Relaxed structures: GaAl5P4As2

In GaAl5P4As2, one Ga atom in 4 was replaced by Si, In or Pb. All runs used one cell of 48 atoms, in which the atoms and the lattice relaxed.

Si substituting for Ga in GaAl5P4As2 (P3m1), 1 in 4, relaxed in r2SCAN:
{"group": "P3m1", "cell": {"a": 7.835, "c": 19.118}, "sites": [["Al", "1a", 0, 0, 0.1718], ["Al", "1b", "1/3", "2/3", 0.3364], ["Al", "1b", "1/3", "2/3", 0.8358], ["Al", "1c", "2/3", "1/3", 0.498], ["Al", "1c", "2/3", "1/3", 0.9975], ["Al", "3d", 0.1667, 0.3333, 0.9988], ["Al", "3d", 0.1672, 0.3344, 0.4995], ["Al", "3d", 0.3309, 0.1655, 0.8351], ["Al", "3d", 0.3332, 0.1666, 0.3352], ["Al", "3d", 0.5, 0.0001, 0.1718], ["As", "1a", 0, 0, 0.0435], ["As", "1b", "1/3", "2/3", 0.7075], ["As", "3d", 0.3299, 0.1649, 0.7052], ["As", "3d", 0.5003, 0.0006, 0.0432], ["Ga", "3d", 0.0042, 0.5021, 0.66], ["P", "1a", 0, 0, 0.5428], ["P", "1b", "1/3", "2/3", 0.212], ["P", "1c", "2/3", "1/3", 0.3747], ["P", "1c", "2/3", "1/3", 0.8721], ["P", "3d", 0.1659, 0.3317, 0.376], ["P", "3d", 0.1667, 0.3333, 0.8744], ["P", "3d", 0.3332, 0.1666, 0.2113], ["P", "3d", 0.5002, 0.0003, 0.5379], ["Si", "1a", 0, 0, 0.6623]]}

Si substituting for Ga in GaAl5P4As2 (P3m1), 1 in 4, relaxed in PBEsol:
{"group": "P3m1", "cell": {"a": 7.826, "c": 19.085}, "sites": [["Al", "1a", 0, 0, 0.1721], ["Al", "1b", "1/3", "2/3", 0.3367], ["Al", "1b", "1/3", "2/3", 0.836], ["Al", "1c", "2/3", "1/3", 0.4979], ["Al", "1c", "2/3", "1/3", 0.9972], ["Al", "3d", 0, 0.5, 0.1721], ["Al", "3d", 0.1667, 0.3333, 0.9988], ["Al", "3d", 0.1671, 0.3341, 0.4995], ["Al", "3d", 0.3308, 0.1654, 0.8351], ["Al", "3d", 0.3333, 0.1666, 0.3353], ["As", "1a", 0, 0, 0.0437], ["As", "1b", "1/3", "2/3", 0.7076], ["As", "3d", 0.3302, 0.1651, 0.7052], ["As", "3d", 0.5004, 0.0007, 0.0434], ["Ga", "3d", 0.0044, 0.5022, 0.6598], ["P", "1a", 0, 0, 0.5427], ["P", "1b", "1/3", "2/3", 0.2122], ["P", "1c", "2/3", "1/3", 0.3746], ["P", "1c", "2/3", "1/3", 0.8718], ["P", "3d", 0.1658, 0.3316, 0.3759], ["P", "3d", 0.1667, 0.3333, 0.8744], ["P", "3d", 0.3333, 0.1666, 0.2114], ["P", "3d", 0.5002, 0.0004, 0.5377], ["Si", "1a", 0, 0, 0.6623]]}

In substituting for Ga in GaAl5P4As2 (P3m1), 1 in 4, relaxed in r2SCAN:
{"group": "P3m1", "cell": {"a": 7.864, "c": 19.251}, "sites": [["Al", "1a", 0, 0, 0.1713], ["Al", "1b", "1/3", "2/3", 0.333], ["Al", "1b", "1/3", "2/3", 0.8351], ["Al", "1c", "2/3", "1/3", 0.0004], ["Al", "1c", "2/3", "1/3", 0.4987], ["Al", "3d", 0.1667, 0.3335, 0.9987], ["Al", "3d", 0.168, 0.3361, 0.4969], ["Al", "3d", 0.3336, 0.1668, 0.3346], ["Al", "3d", 0.3357, 0.1678, 0.8369], ["Al", "3d", 0.5, 0, 0.1713], ["As", "1a", 0, 0, 0.0435], ["As", "1b", "1/3", "2/3", 0.7071], ["As", "3d", 0.0007, 0.5003, 0.0439], ["As", "3d", 0.3476, 0.1738, 0.71], ["Ga", "3d", 0.0001, 0.5001, 0.6619], ["In", "1a", 0, 0, 0.6609], ["P", "1a", 0, 0, 0.5303], ["P", "1b", "1/3", "2/3", 0.2101], ["P", "1c", "2/3", "1/3", 0.375], ["P", "1c", "2/3", "1/3", 0.8779], ["P", "3d", 0.0001, 0.5001, 0.5385], ["P", "3d", 0.1668, 0.3336, 0.8751], ["P", "3d", 0.1676, 0.3351, 0.3735], ["P", "3d", 0.3335, 0.1667, 0.211]]}

In substituting for Ga in GaAl5P4As2 (P3m1), 1 in 4, relaxed in PBEsol:
{"group": "P3m1", "cell": {"a": 7.854, "c": 19.215}, "sites": [["Al", "1a", 0, 0, 0.1716], ["Al", "1b", "1/3", "2/3", 0.3331], ["Al", "1b", "1/3", "2/3", 0.8351], ["Al", "1c", "2/3", "1/3", 0.0004], ["Al", "1c", "2/3", "1/3", 0.4987], ["Al", "3d", 0.1667, 0.3334, 0.9985], ["Al", "3d", 0.1681, 0.3362, 0.4969], ["Al", "3d", 0.3336, 0.1668, 0.3348], ["Al", "3d", 0.3357, 0.1678, 0.8369], ["Al", "3d", 0.5, 0.0001, 0.1716], ["As", "1a", 0, 0, 0.0437], ["As", "1b", "1/3", "2/3", 0.7069], ["As", "3d", 0.0008, 0.5004, 0.044], ["As", "3d", 0.3477, 0.1739, 0.7098], ["Ga", "3d", 0.0003, 0.5002, 0.6617], ["In", "1a", 0, 0, 0.6608], ["P", "1a", 0, 0, 0.5302], ["P", "1b", "1/3", "2/3", 0.2102], ["P", "1c", "2/3", "1/3", 0.375], ["P", "1c", "2/3", "1/3", 0.8777], ["P", "3d", 0.0001, 0.5, 0.5385], ["P", "3d", 0.1668, 0.3336, 0.8749], ["P", "3d", 0.1676, 0.3352, 0.3735], ["P", "3d", 0.3335, 0.1667, 0.2112]]}

Pb substituting for Ga in GaAl5P4As2 (P3m1), 1 in 4, relaxed in r2SCAN:
{"group": "P3m1", "cell": {"a": 7.872, "c": 19.283}, "sites": [["Al", "1a", 0, 0, 0.1715], ["Al", "1b", "1/3", "2/3", 0.3323], ["Al", "1b", "1/3", "2/3", 0.8362], ["Al", "1c", "2/3", "1/3", 0.0025], ["Al", "1c", "2/3", "1/3", 0.4973], ["Al", "3d", 0.0003, 0.5001, 0.1717], ["Al", "3d", 0.1667, 0.3334, 0.9995], ["Al", "3d", 0.1689, 0.3377, 0.495], ["Al", "3d", 0.3338, 0.1669, 0.334], ["Al", "3d", 0.3368, 0.1684, 0.8395], ["As", "1a", 0, 0, 0.0437], ["As", "1b", "1/3", "2/3", 0.7078], ["As", "3d", 0.0014, 0.5007, 0.0444], ["As", "3d", 0.3631, 0.1816, 0.7119], ["Ga", "3d", 0.0045, 0.5023, 0.6595], ["P", "1a", 0, 0, 0.5268], ["P", "1b", "1/3", "2/3", 0.21], ["P", "1c", "2/3", "1/3", 0.3743], ["P", "1c", "2/3", "1/3", 0.88], ["P", "3d", 0.1669, 0.3338, 0.8755], ["P", "3d", 0.1676, 0.3351, 0.3726], ["P", "3d", 0.3334, 0.1667, 0.2108], ["P", "3d", 0.5, 0.0001, 0.5373], ["Pb", "1a", 0, 0, 0.663]]}

Pb substituting for Ga in GaAl5P4As2 (P3m1), 1 in 4, relaxed in PBEsol:
{"group": "P3m1", "cell": {"a": 7.861, "c": 19.231}, "sites": [["Al", "1a", 0, 0, 0.1719], ["Al", "1b", "1/3", "2/3", 0.3329], ["Al", "1b", "1/3", "2/3", 0.8364], ["Al", "1c", "2/3", "1/3", 0.0028], ["Al", "1c", "2/3", "1/3", 0.497], ["Al", "3d", 0.0003, 0.5002, 0.1721], ["Al", "3d", 0.1667, 0.3333, 0.9993], ["Al", "3d", 0.1687, 0.3375, 0.4951], ["Al", "3d", 0.3337, 0.1668, 0.3341], ["Al", "3d", 0.3369, 0.1685, 0.8395], ["As", "1a", 0, 0, 0.0438], ["As", "1b", "1/3", "2/3", 0.7078], ["As", "3d", 0.0017, 0.5009, 0.0445], ["As", "3d", 0.365, 0.1825, 0.7116], ["Ga", "3d", 0.0057, 0.5029, 0.6587], ["P", "1a", 0, 0, 0.5281], ["P", "1b", "1/3", "2/3", 0.2103], ["P", "1c", "2/3", "1/3", 0.3741], ["P", "1c", "2/3", "1/3", 0.88], ["P", "3d", 0.1669, 0.3338, 0.8752], ["P", "3d", 0.1673, 0.3346, 0.3726], ["P", "3d", 0.3334, 0.1667, 0.2108], ["P", "3d", 0.5001, 0.0001, 0.5368], ["Pb", "1a", 0, 0, 0.6642]]}
